Computed properties of Ga2AlInO4 (R-3m)

This crystal was modelled from GaAlO2 (R-3m) by making a 1 + 1 superlattice of Al and In (0001) planes (on the ordered crystal's own axes).

VASP relaxed the cell in r2SCAN, with PBE PAW potentials (O, Al, Ga_d, In_d), a 520 eV cutoff, Gaussian smearing of 0.1 eV. A copy was also relaxed with PBEsol (Quantum ESPRESSO) and the machine-learned potential SevenNet-l3i5.

Computing times, on virtual CPUs of a shared Intel Xeon server
Method | k-points | One run
r2SCAN (VASP) | 15×15×15 | not given
PBEsol (Quantum ESPRESSO) | 15×15×15 | 6.1 min on 16 CPUs
mBEEF (VASP) | 15×15×15 | not given
rSCAN (VASP) | 15×15×15 | not given
SevenNet-l3i5 | n/a | under 1 s on 1 CPU
One run is the wall time to compute the 8-atom cell from scratch, at fixed geometry with those k-points, plus any analysis of its bands, orbitals and charges, which differs between methods.

The density of states is a broadened average over interpolated bands, and can be 20% or more from the value at the Fermi level itself.

data_Ga2AlInO4
_symmetry_space_group_name_H-M 'R-3m'
_symmetry_Int_Tables_number 166
_cell_length_a 2.991
_cell_length_b 2.991
_cell_length_c 37.589
_cell_angle_alpha 90
_cell_angle_beta 90
_cell_angle_gamma 120
loop_
_atom_site_label
_atom_site_fract_x
_atom_site_fract_y
_atom_site_fract_z
O1 0 0 0.3005
O2 0 0 0.1914
In1 0 0 0
Al1 0 0 0.5
Ga1 0 0 0.2462

At 0 K, SevenNet-l3i5 finds no imaginary vibration in a supercell of 32 atoms.

Formation energy (eV/atom): r2SCAN gives −1.798, PBEsol gives −1.638, SevenNet-l3i5 gives −1.609
Volume per atom (Å³): r2SCAN gives 12.14, PBEsol gives 12.15, SevenNet-l3i5 gives 13.04
Bulk modulus (GPa): SevenNet-l3i5 gives 54
Density of states within 0.4 eV of E_F (states/eV per atom): r2SCAN gives 0.06, PBEsol gives 0.07

It has no band gap in r2SCAN, and the states at the Fermi level are mainly Ga s and O p.